Relaxed structures: BaSrOS

In BaSrOS, every Sr atom was replaced by Ca, Cd or Pb. Each began in the structure of BaSrOS, and the atoms and the lattice relaxed within its symmetry.

BaCdOS (R3m), held on the lattice of BaSrOS, relaxed in PBE (VASP):
{"group": "R3m", "cell": {"a": 4.106, "c": 20.438}, "sites": [["Ba", "3a", 0, 0, 0.0259], ["Cd", "3a", 0, 0, 0.5075], ["O", "3a", 0, 0, 0.7413], ["S", "3a", 0, 0, 0.2254]]}
